Crystal record: YMn4Cu3O12 (Im-3)

The starting structure is Crystallography Open Database 1008219.

VASP relaxed the atoms and the lattice in PBE+U, with PBE PAW potentials (O, Mn_pv, Cu, Y_sv), a 520 eV cutoff, Gaussian smearing of 0.05 eV, U = 3.9 eV on Mn d and 4×4×4 k-points along the computed cell's own vectors. r2SCAN was run once at that geometry, with no U, from the same starting spins. The spins are collinear and spin–orbit coupling is left out, so no moment has an orbital part. An atom's moment is the part within a sphere round it, so the atoms' moments needn't add up to the cell's. In a test, such moments on V to Ni lay typically 0.2 to 0.4 μB from measured ordered moments. In a test, a search of spin orders like the one below ended with antiparallel spins for three in four known antiferromagnets, and with parallel ones for seven in eight ferromagnets.

Computing times, on virtual CPUs of a shared Intel Xeon server
Method | k-points | Work | Runs | Total CPU time
PBE+U (VASP) | 4×4×4 | 1 cell of 20 atoms, relaxed | 5 | 2.9 h
r2SCAN (VASP) | 4×4×4 | 1 cell of 20 atoms, fixed geometry | 1 | 21 min
A total includes any relaxation, mostly from another method's geometry, and further runs for band edges, spin states, other properties or references, whose cells and meshes can differ.

In a metal, r2SCAN tends to overstate moments. The PBE+U formation energy is against the pure elements, each relaxed by the same method but with no U on Mn. It includes the fitted corrections of Wang et al. (2021) that the Materials Project uses: −0.687 eV for each O and −1.668 eV for each Mn. In a test on known compounds, such values lay typically 0.05 eV per atom from measured enthalpies, and over 0.18 in one case of ten. It doesn't show whether the crystal is stable against other compounds.

Property | Method and value
Net spin moment of the 20-atom cell | PBE+U gives 15.94 μB, r2SCAN gives 16.00 μB
Formation energy | PBE+U gives −1.844 eV/atom
Volume | PBE+U gives 10.20 Å³ per atom

In PBE+U the state given has parallel spins, and no gap or one of under 0.1 eV. Its spins started with sizes of 5 μB on Mn and 1 μB on Cu. The crystal was first relaxed from a start with parallel spins, and two other patterns of signs were then tried at that geometry. The first state is the one given. The nearest other had antiparallel spins that don't cancel, with a net moment of 5.26 μB for this cell, and lay 93 meV per atom of Mn above it. An order that wasn't tried may lie lower. The relaxation kept the symmetry of the atoms and their starting spins. Any distortions of under 0.02 Å were then averaged out.

The crystal is cubic (Im-3). Its 20-atom cell in extended XYZ format, in Å:
20
Lattice="-3.7085 3.7085 3.7085 3.7085 -3.7085 3.7085 3.7085 3.7085 -3.7085" pbc="T T T"
O 2.244 1.258 0
O 1.465 2.451 3.709
O -1.465 2.451 3.709
O 5.173 1.258 0
O 0 2.244 1.258
O 3.709 1.465 2.451
O 3.709 -1.465 2.451
O 0 5.173 1.258
O 1.258 0 2.244
O 2.451 3.709 1.465
O 2.451 3.709 -1.465
O 1.258 0 5.173
Mn 1.854 1.854 1.854
Mn 1.854 1.854 -1.854
Mn -1.854 1.854 1.854
Mn 1.854 -1.854 1.854
Cu 3.709 0 0
Cu 0 3.709 0
Cu 0 0 3.709
Y 0 0 0

Spin moments in μB, in the same order of atoms:
PBE+U: −0.03 −0.03 −0.03 −0.03 −0.03 −0.03 −0.03 −0.03 −0.03 −0.03 −0.03 −0.03 3.74 3.74 3.74 3.74 0.31 0.31 0.31 0.01
r2SCAN: 0.04 0.04 0.04 0.04 0.04 0.04 0.04 0.04 0.04 0.04 0.04 0.04 3.35 3.35 3.35 3.35 0.56 0.56 0.56 0.00

The measured lattice constant a is 7.2538 Å (Collomb et al., 1983), while PBE+U gives 7.417 Å.